Relaxed structures: LaZrNi4Ga2

In LaZrNi4Ga2, one Ga atom in 8 was replaced by Sn or Pb. All runs used one cell of 32 atoms, in which the atoms and the lattice relaxed.

LaZrNi4Ga2 (P-6m2), relaxed in PBEsol (our DFT code):
{"group": "P-6m2", "cell": {"a": 4.107, "c": 8.618}, "sites": [["Ga", "2i", "2/3", "1/3", 0.2769], ["La", "1a", 0, 0, 0], ["Ni", "2g", 0, 0, 0.3449], ["Ni", "2h", "1/3", "2/3", 0.2046], ["Zr", "1d", "1/3", "2/3", 0.5]]}

LaZrNi4Ga2 (P-6m2), relaxed in r2SCAN+rVV10 (our DFT code):
{"group": "P-6m2", "cell": {"a": 4.111, "c": 8.718}, "sites": [["Ga", "2i", "2/3", "1/3", 0.2762], ["La", "1a", 0, 0, 0], ["Ni", "2g", 0, 0, 0.3454], ["Ni", "2h", "1/3", "2/3", 0.2081], ["Zr", "1d", "1/3", "2/3", 0.5]]}

LaZrNi4Ga2 (P-6m2), relaxed in mBEEF (VASP):
{"group": "P-6m2", "cell": {"a": 4.116, "c": 8.701}, "sites": [["Ga", "2i", "2/3", "1/3", 0.282], ["La", "1a", 0, 0, 0], ["Ni", "2g", 0, 0, 0.3432], ["Ni", "2h", "1/3", "2/3", 0.2082], ["Zr", "1d", "1/3", "2/3", 0.5]]}

LaZrNi4Ga2 (P-6m2), relaxed in TM (VASP):
{"group": "P-6m2", "cell": {"a": 4.112, "c": 8.639}, "sites": [["Ga", "2i", "2/3", "1/3", 0.2777], ["La", "1a", 0, 0, 0], ["Ni", "2g", 0, 0, 0.3438], ["Ni", "2h", "1/3", "2/3", 0.2041], ["Zr", "1d", "1/3", "2/3", 0.5]]}

LaZrNi4Ga2 (P-6m2), relaxed in HSE06 (our DFT code):
{"group": "P-6m2", "cell": {"a": 4.152, "c": 8.625}, "sites": [["Ga", "2i", "2/3", "1/3", 0.2783], ["La", "1a", 0, 0, 0], ["Ni", "2g", 0, 0, 0.3434], ["Ni", "2h", "1/3", "2/3", 0.2059], ["Zr", "1d", "1/3", "2/3", 0.5]]}

Sn substituting for Ga in LaZrNi4Ga2 (P-6m2), 1 in 8, relaxed in r2SCAN (our DFT code):
{"group": "P3m1", "cell": {"a": 8.303, "c": 8.77}, "sites": [["Ga", "1a", 0, 0, 0.7239], ["Ga", "3d", 0, 0.5, 0.7236], ["Ga", "3d", 0.0005, 0.5003, 0.2764], ["La", "1c", "2/3", "1/3", 0.9988], ["La", "3d", 0.1686, 0.3373, 0.998], ["Ni", "1b", "1/3", "2/3", 0.2118], ["Ni", "1b", "1/3", "2/3", 0.7899], ["Ni", "1c", "2/3", "1/3", 0.3443], ["Ni", "1c", "2/3", "1/3", 0.655], ["Ni", "3d", 0.1664, 0.3327, 0.6553], ["Ni", "3d", 0.1712, 0.3423, 0.3506], ["Ni", "3d", 0.3331, 0.1666, 0.7902], ["Ni", "3d", 0.3442, 0.1721, 0.2057], ["Sn", "1a", 0, 0, 0.2722], ["Zr", "1b", "1/3", "2/3", 0.5019], ["Zr", "3d", 0.3383, 0.1692, 0.501]]}

Sn substituting for Ga in LaZrNi4Ga2 (P-6m2), 1 in 8, relaxed in PBEsol (our DFT code):
{"group": "P3m1", "cell": {"a": 8.269, "c": 8.621}, "sites": [["Ga", "1a", 0, 0, 0.7232], ["Ga", "3d", 0, 0.5, 0.7227], ["Ga", "3d", 0.0003, 0.5002, 0.2772], ["La", "1c", "2/3", "1/3", 0.9981], ["La", "3d", 0.1687, 0.3374, 0.9982], ["Ni", "1b", "1/3", "2/3", 0.2071], ["Ni", "1b", "1/3", "2/3", 0.7948], ["Ni", "1c", "2/3", "1/3", 0.3434], ["Ni", "1c", "2/3", "1/3", 0.6553], ["Ni", "3d", 0.1663, 0.3326, 0.656], ["Ni", "3d", 0.1712, 0.3424, 0.3497], ["Ni", "3d", 0.3331, 0.1665, 0.7953], ["Ni", "3d", 0.3441, 0.172, 0.2009], ["Sn", "1a", 0, 0, 0.2729], ["Zr", "1b", "1/3", "2/3", 0.5021], ["Zr", "3d", 0.3381, 0.1691, 0.501]]}

Sn substituting for Ga in LaZrNi4Ga2 (P-6m2), 1 in 8, relaxed in HSE06 (our DFT code):
{"group": "P3m1", "cell": {"a": 8.356, "c": 8.63}, "sites": [["Ga", "1a", 0, 0, 0.7195], ["Ga", "3d", 0.0003, 0.5002, 0.2781], ["Ga", "3d", 0.0005, 0.5002, 0.722], ["La", "1c", "2/3", "1/3", 0.9987], ["La", "3d", 0.1681, 0.3361, 0.9978], ["Ni", "1b", "1/3", "2/3", 0.2073], ["Ni", "1b", "1/3", "2/3", 0.7937], ["Ni", "1c", "2/3", "1/3", 0.3411], ["Ni", "1c", "2/3", "1/3", 0.6574], ["Ni", "3d", 0.1664, 0.3329, 0.6571], ["Ni", "3d", 0.171, 0.3421, 0.3471], ["Ni", "3d", 0.3332, 0.1666, 0.7941], ["Ni", "3d", 0.3421, 0.1711, 0.2035], ["Sn", "1a", 0, 0, 0.2777], ["Zr", "1b", "1/3", "2/3", 0.5012], ["Zr", "3d", 0.3402, 0.1701, 0.5015]]}

Pb substituting for Ga in LaZrNi4Ga2 (P-6m2), 1 in 8, relaxed in r2SCAN (our DFT code):
{"group": "P3m1", "cell": {"a": 8.326, "c": 8.767}, "sites": [["Ga", "1a", 0, 0, 0.7238], ["Ga", "3d", 0.0002, 0.5001, 0.7235], ["Ga", "3d", 0.0011, 0.5006, 0.2768], ["La", "1c", "2/3", "1/3", 0.9978], ["La", "3d", 0.1695, 0.3391, 0.9968], ["Ni", "1b", "1/3", "2/3", 0.2114], ["Ni", "1b", "1/3", "2/3", 0.7906], ["Ni", "1c", "2/3", "1/3", 0.3448], ["Ni", "1c", "2/3", "1/3", 0.6547], ["Ni", "3d", 0.1662, 0.3323, 0.6552], ["Ni", "3d", 0.1733, 0.3467, 0.3528], ["Ni", "3d", 0.3331, 0.1665, 0.7905], ["Ni", "3d", 0.3503, 0.1752, 0.2048], ["Pb", "1a", 0, 0, 0.2678], ["Zr", "1b", "1/3", "2/3", 0.5027], ["Zr", "3d", 0.3399, 0.17, 0.5018]]}

Pb substituting for Ga in LaZrNi4Ga2 (P-6m2), 1 in 8, relaxed in PBEsol (our DFT code):
{"group": "P3m1", "cell": {"a": 8.292, "c": 8.613}, "sites": [["Ga", "1a", 0, 0, 0.7231], ["Ga", "3d", 0.0001, 0.5001, 0.7226], ["Ga", "3d", 0.0007, 0.5003, 0.2776], ["La", "1c", "2/3", "1/3", 0.997], ["La", "3d", 0.1696, 0.3391, 0.9974], ["Ni", "1b", "1/3", "2/3", 0.2067], ["Ni", "1b", "1/3", "2/3", 0.7955], ["Ni", "1c", "2/3", "1/3", 0.3437], ["Ni", "1c", "2/3", "1/3", 0.655], ["Ni", "3d", 0.1661, 0.3323, 0.6561], ["Ni", "3d", 0.1734, 0.3467, 0.3519], ["Ni", "3d", 0.333, 0.1665, 0.7956], ["Ni", "3d", 0.35, 0.175, 0.1995], ["Pb", "1a", 0, 0, 0.2691], ["Zr", "1b", "1/3", "2/3", 0.5029], ["Zr", "3d", 0.3397, 0.1699, 0.5016]]}

Pb substituting for Ga in LaZrNi4Ga2 (P-6m2), 1 in 8, relaxed in r2SCAN+rVV10 (our DFT code):
{"group": "P3m1", "cell": {"a": 8.299, "c": 8.715}, "sites": [["Ga", "1a", 0, 0, 0.7238], ["Ga", "3d", 0.0001, 0.5001, 0.7233], ["Ga", "3d", 0.0009, 0.5005, 0.277], ["La", "1c", "2/3", "1/3", 0.9975], ["La", "3d", 0.1696, 0.3392, 0.997], ["Ni", "1b", "1/3", "2/3", 0.2101], ["Ni", "1b", "1/3", "2/3", 0.7918], ["Ni", "1c", "2/3", "1/3", 0.3445], ["Ni", "1c", "2/3", "1/3", 0.6549], ["Ni", "3d", 0.1661, 0.3323, 0.6554], ["Ni", "3d", 0.1733, 0.3466, 0.3524], ["Ni", "3d", 0.333, 0.1665, 0.7921], ["Ni", "3d", 0.3501, 0.1751, 0.2031], ["Pb", "1a", 0, 0, 0.268], ["Zr", "1b", "1/3", "2/3", 0.5028], ["Zr", "3d", 0.3397, 0.1699, 0.5018]]}

Pb substituting for Ga in LaZrNi4Ga2 (P-6m2), 1 in 8, relaxed in HSE06 (our DFT code):
{"group": "P3m1", "cell": {"a": 8.379, "c": 8.624}, "sites": [["Ga", "1a", 0, 0, 0.7192], ["Ga", "3d", 0.0006, 0.5003, 0.2784], ["Ga", "3d", 0.0007, 0.5004, 0.7219], ["La", "1c", "2/3", "1/3", 0.9982], ["La", "3d", 0.1688, 0.3376, 0.9968], ["Ni", "1b", "1/3", "2/3", 0.2061], ["Ni", "1b", "1/3", "2/3", 0.7941], ["Ni", "1c", "2/3", "1/3", 0.3414], ["Ni", "1c", "2/3", "1/3", 0.6574], ["Ni", "3d", 0.1663, 0.3325, 0.6572], ["Ni", "3d", 0.1734, 0.3468, 0.3489], ["Ni", "3d", 0.3331, 0.1666, 0.7944], ["Ni", "3d", 0.3476, 0.1738, 0.2026], ["Pb", "1a", 0, 0, 0.2748], ["Zr", "1b", "1/3", "2/3", 0.5015], ["Zr", "3d", 0.3421, 0.171, 0.5023]]}
